Relaxed structures: Al2AsN

A uniaxial stress strained Al2AsN along [100]. Positive strain is tensile. Indices refer to the conventional cell of the ordered crystal (P4/mmm). On the cubic axes of the simpler crystal in which N and As aren't told apart, [100] is of the type <110>. The atoms and the rest of the lattice relaxed, so that the only stress is the imposed one.

Al2AsN (P4/mmm), relaxed in LDA (VASP):
{"group": "P4/mmm", "cell": {"a": 3.37, "c": 4.694}, "sites": [["Al", "1a", 0, 0, 0], ["Al", "1d", 0.5, 0.5, 0.5], ["As", "1c", 0.5, 0.5, 0], ["N", "1b", 0, 0, 0.5]]}

Al2AsN (P4/mmm), relaxed in PBE+D3(BJ) (GPAW):
{"group": "P4/mmm", "cell": {"a": 3.386, "c": 4.722}, "sites": [["Al", "1a", 0, 0, 0], ["Al", "1d", 0.5, 0.5, 0.5], ["As", "1c", 0.5, 0.5, 0], ["N", "1b", 0, 0, 0.5]]}

Al2AsN (P4/mmm), -1.5% uniaxial strain along [100], relaxed in LDA (VASP):
{"group": "Pmmm", "cell": {"a": 3.319, "b": 3.388, "c": 4.71}, "sites": [["Al", "1a", 0, 0, 0], ["Al", "1h", 0.5, 0.5, 0.5], ["As", "1f", 0.5, 0.5, 0], ["N", "1c", 0, 0, 0.5]]}

Al2AsN (P4/mmm), -1.5% uniaxial strain along [100], relaxed in PBE+D3(BJ) (GPAW):
{"group": "Pmmm", "cell": {"a": 3.335, "b": 3.404, "c": 4.737}, "sites": [["Al", "1a", 0, 0, 0], ["Al", "1h", 0.5, 0.5, 0.5], ["As", "1f", 0.5, 0.5, 0], ["N", "1c", 0, 0, 0.5]]}

Al2AsN (P4/mmm), -1.5% uniaxial strain along [100], relaxed in r2SCAN (VASP):
{"group": "Pmmm", "cell": {"a": 3.335, "b": 3.396, "c": 4.734}, "sites": [["Al", "1a", 0, 0, 0], ["Al", "1h", 0.5, 0.5, 0.5], ["As", "1f", 0.5, 0.5, 0], ["N", "1c", 0, 0, 0.5]]}

Al2AsN (P4/mmm), -3% uniaxial strain along [100], relaxed in LDA (VASP):
{"group": "Pmmm", "cell": {"a": 3.269, "b": 3.398, "c": 4.73}, "sites": [["Al", "1a", 0, 0, 0], ["Al", "1h", 0.5, 0.5, 0.5], ["As", "1f", 0.5, 0.5, 0], ["N", "1c", 0, 0, 0.5]]}

Al2AsN (P4/mmm), -3% uniaxial strain along [100], relaxed in PBE+D3(BJ) (GPAW):
{"group": "Pmmm", "cell": {"a": 3.284, "b": 3.415, "c": 4.753}, "sites": [["Al", "1a", 0, 0, 0], ["Al", "1h", 0.5, 0.5, 0.5], ["As", "1f", 0.5, 0.5, 0], ["N", "1c", 0, 0, 0.5]]}

Al2AsN (P4/mmm), -3% uniaxial strain along [100], relaxed in r2SCAN (VASP):
{"group": "Pmmm", "cell": {"a": 3.285, "b": 3.401, "c": 4.754}, "sites": [["Al", "1a", 0, 0, 0], ["Al", "1h", 0.5, 0.5, 0.5], ["As", "1f", 0.5, 0.5, 0], ["N", "1c", 0, 0, 0.5]]}

Al2AsN (P4/mmm), -4.5% uniaxial strain along [100], relaxed in LDA (VASP):
{"group": "Pmmm", "cell": {"a": 3.218, "b": 3.408, "c": 4.744}, "sites": [["Al", "1a", 0, 0, 0], ["Al", "1h", 0.5, 0.5, 0.5], ["As", "1f", 0.5, 0.5, 0], ["N", "1c", 0, 0, 0.5]]}

Al2AsN (P4/mmm), -4.5% uniaxial strain along [100], relaxed in PBE+D3(BJ) (GPAW):
{"group": "Pmmm", "cell": {"a": 3.234, "b": 3.427, "c": 4.766}, "sites": [["Al", "1a", 0, 0, 0], ["Al", "1h", 0.5, 0.5, 0.5], ["As", "1f", 0.5, 0.5, 0], ["N", "1c", 0, 0, 0.5]]}

Al2AsN (P4/mmm), -4.5% uniaxial strain along [100], relaxed in r2SCAN (VASP):
{"group": "Pmmm", "cell": {"a": 3.234, "b": 3.408, "c": 4.774}, "sites": [["Al", "1a", 0, 0, 0], ["Al", "1h", 0.5, 0.5, 0.5], ["As", "1f", 0.5, 0.5, 0], ["N", "1c", 0, 0, 0.5]]}

Al2AsN (P4/mmm), -4.5% uniaxial strain along [100], other dimensions held, relaxed in LDA (VASP):
{"group": "Pmmm", "cell": {"a": 3.218, "b": 3.37, "c": 4.694}, "sites": [["Al", "1a", 0, 0, 0], ["Al", "1h", 0.5, 0.5, 0.5], ["As", "1f", 0.5, 0.5, 0], ["N", "1c", 0, 0, 0.5]]}

Al2AsN (P4/mmm), -4.5% uniaxial strain along [100], other dimensions held, relaxed in PBE+D3(BJ) (GPAW):
{"group": "Pmmm", "cell": {"a": 3.234, "b": 3.386, "c": 4.722}, "sites": [["Al", "1a", 0, 0, 0], ["Al", "1h", 0.5, 0.5, 0.5], ["As", "1f", 0.5, 0.5, 0], ["N", "1c", 0, 0, 0.5]]}

Al2AsN (P4/mmm), -4.5% uniaxial strain along [100], other dimensions held, relaxed in r2SCAN (VASP):
{"group": "Pmmm", "cell": {"a": 3.234, "b": 3.386, "c": 4.716}, "sites": [["Al", "1a", 0, 0, 0], ["Al", "1h", 0.5, 0.5, 0.5], ["As", "1f", 0.5, 0.5, 0], ["N", "1c", 0, 0, 0.5]]}
